BaIn4Ge2 (P42/mnm)

The starting structure is a calculated one from the Alexandria database (agm003456097).

The geometry is from r2SCAN (our DFT code, 500 eV cutoff) under symmetry constraints. Values from PBEsol (our DFT code) and the machine-learned potential PET-OMat-S follow a separate relaxation.

Computing times, on virtual CPUs of a shared AMD EPYC server
Method | k-points | One run
r2SCAN (our DFT code) | 4×4×7 | 91 s on 1 CPU
r2SCAN (VASP) | 4×4×7 | not given
PBEsol (our DFT code) | 4×4×7 | 60 s on 1 CPU
HSE06 (our DFT code) | 4×4×7 | 55 s on 8 CPUs
PET-OMat-S | n/a | under 1 s on 1 CPU
One run is the wall time to compute the 14-atom cell from scratch, at fixed geometry with those k-points, plus any analysis of its bands, orbitals and charges, which differs between methods.

The density of states is a broadened average over interpolated bands, and can be 20% or more from the value at the Fermi level itself.

Formation energy (eV/atom): r2SCAN gives −0.229, PBEsol gives −0.219, PET-OMat-S gives −0.201
Volume per atom (Å³): r2SCAN gives 27.06, PBEsol gives 26.24, PET-OMat-S gives 28.09
Density of states within 0.4 eV of E_F (states/eV per atom): r2SCAN gives 0.44, PBEsol gives 0.47
Highest phonon at Γ (cm⁻¹): PBEsol gives 156, PET-OMat-S gives 139

It has no band gap in r2SCAN. It has none in HSE06 either.

At 0 K, PBEsol finds it unstable against strain.

The crystal is tetragonal (P42/mnm). Its primitive cell in POSCAR format:
BaIn4Ge2
1.0
9.0976 0 0
0 9.0976 0
0 0 4.5774
Ge In Ba
4 8 2
Direct
0.2816 0.2816 0
0.7184 0.7184 0
0.2184 0.7816 0.5
0.7816 0.2184 0.5
0.1646 0.5783 0
0.8354 0.4217 0
0.9217 0.6646 0.5
0.0783 0.3354 0.5
0.6646 0.9217 0.5
0.3354 0.0783 0.5
0.4217 0.8354 0
0.5783 0.1646 0
0 0 0
0.5 0.5 0.5